Relaxed structures: Sc4In2AlN7

One point defect at a time was put into Sc4In2AlN7: N vacancy (site 4 of 7); In-on-Sc antisite (site 2 of 4); In vacancy (site 2 of 2). The perfect cell has 42 atoms. Its lattice was held, and the atoms relaxed.

A neutral N vacancy (site 4 of 7) in Sc4In2AlN7 (R3m), 42-atom cell, spin-polarized, relaxed in PBE (VASP):
41
Lattice="0 -5.5478 0 -4.8046 2.7739 0 1.6015 -0.9246 -18.1743" pbc="T T T"
Sc 0 -3.698 -18.139
Sc -1.602 -0.925 -18.139
Sc -3.205 1.85 -18.139
N -3.201 -1.851 -16.851
N 0.002 -1.85 -16.851
N -1.6 0.924 -16.847
In -1.601 -2.777 -15.491
In -3.2 0.001 -15.491
In -0.002 0.001 -15.492
N 0.006 -3.692 -14.006
N -1.605 -0.933 -14.006
N -3.214 1.856 -14.007
Al -3.203 -1.849 -12.974
Al 0 -1.849 -12.974
Al -1.602 0.925 -12.909
N -1.606 -2.788 -11.783
N -3.193 0.011 -11.783
N -0.018 0.01 -11.784
Sc 0.079 -3.656 -10.545
Sc -1.599 -1.014 -10.545
Sc -3.278 1.892 -10.545
N -3.205 -1.85 -9.196
N 0 -1.847 -9.196
Sc -1.605 -2.688 -7.844
Sc -3.279 -0.04 -7.844
Sc 0.071 -0.041 -7.843
N -0.008 -3.706 -6.645
N -1.599 -0.914 -6.645
N -3.191 1.842 -6.643
In -3.202 -1.85 -5.192
In 0.001 -1.85 -5.192
In -1.601 0.924 -5.22
N -1.601 -2.775 -3.843
N -3.202 0 -3.843
N -0.001 0.001 -3.843
Sc 0.001 -3.701 -2.553
Sc -1.6 -0.924 -2.553
Sc -3.199 1.847 -2.553
N 0 -1.85 -1.26
N -3.202 -1.849 -1.26
N -1.6 0.924 -1.26

A neutral In-on-Sc antisite (site 2 of 4) in Sc4In2AlN7 (R3m), 42-atom cell, relaxed in PBE (VASP):
42
Lattice="0 -5.5478 0 -4.8046 2.7739 0 1.6015 -0.9246 -18.1743" pbc="T T T"
Sc 0.006 -3.695 -18.106
Sc -1.602 -0.932 -18.106
Sc 1.595 -0.921 -18.107
N -1.602 0.925 -16.865
N -3.203 -1.849 -16.838
N 0 -1.849 -16.838
In -1.601 -2.774 -15.458
In -3.203 0 -15.458
In 0 0 -15.458
N -0.002 -3.7 -14.017
N -1.601 -0.922 -14.017
N -3.2 1.848 -14.017
Al -3.203 -1.85 -12.922
Al 0 -1.849 -12.922
Al -1.602 0.925 -12.924
N -1.601 -2.773 -11.798
N -3.204 -0.001 -11.798
N 0.001 -0.001 -11.798
Sc 0 -3.699 -10.509
Sc -1.601 -0.925 -10.509
Sc -3.203 1.849 -10.507
N -3.203 -1.85 -9.203
N 0 -1.849 -9.203
N -1.602 0.925 -9.204
Sc -1.6 -2.773 -7.902
Sc -3.203 -0.002 -7.902
Sc -0.002 0.001 -7.902
N 0 -3.699 -6.647
N -1.601 -0.925 -6.647
N -3.203 1.849 -6.645
In -3.203 -1.857 -5.257
In 0.007 -1.845 -5.257
In -1.609 0.929 -5.258
N -1.582 -2.762 -3.865
N -3.203 -0.023 -3.865
N -0.02 0.012 -3.866
Sc 0 -3.698 -2.577
Sc -1.602 -0.925 -2.577
In -3.203 1.849 -2.521
N -0.06 -1.884 -1.216
N -3.203 -1.78 -1.216
N -1.541 0.89 -1.216

A neutral In vacancy (site 2 of 2) in Sc4In2AlN7 (R3m), 42-atom cell, spin-polarized, relaxed in PBE (VASP):
41
Lattice="0 -5.5478 0 -4.8046 2.7739 0 1.6015 -0.9246 -18.1743" pbc="T T T"
Sc 0.042 -3.678 -18.031
Sc -1.639 -0.903 -18.031
Sc -3.2 1.803 -18.031
N -1.531 -4.587 -16.91
N -3.199 -1.929 -16.91
N -0.066 -1.811 -16.905
In 0.008 -5.546 -15.488
In -1.6 -2.781 -15.488
N -0.105 -3.758 -13.921
N -3.204 -3.578 -13.921
N -1.5 -0.983 -13.898
Al 0.095 -1.904 -13.064
Al -3.215 -1.763 -13.052
Al -1.682 0.892 -13.052
N -3.209 0.003 -11.843
N 0 -5.543 -11.736
N -1.606 -2.776 -11.736
Sc -3.207 -3.691 -10.553
Sc -0.008 -3.699 -10.553
Sc -1.599 -0.926 -10.562
N -3.206 -1.844 -9.202
N 0 -1.849 -9.202
N -1.608 0.925 -9.202
Sc -1.604 -2.772 -7.907
Sc -3.205 0.001 -7.912
Sc -0.003 0.001 -7.907
N -0.002 -3.698 -6.638
N -1.603 -0.924 -6.638
N -3.205 1.851 -6.638
In -3.203 -1.849 -5.217
In 0 -1.849 -5.215
In -1.602 0.925 -5.217
N -1.599 -2.775 -3.83
N -3.202 -0.001 -3.83
N 0.002 -0.002 -3.83
Sc -3.194 -3.695 -2.52
Sc 0.002 -3.708 -2.52
Sc -1.607 -0.922 -2.52
N -3.2 -1.851 -1.275
N 0.002 -1.851 -1.265
N -1.599 0.923 -1.275
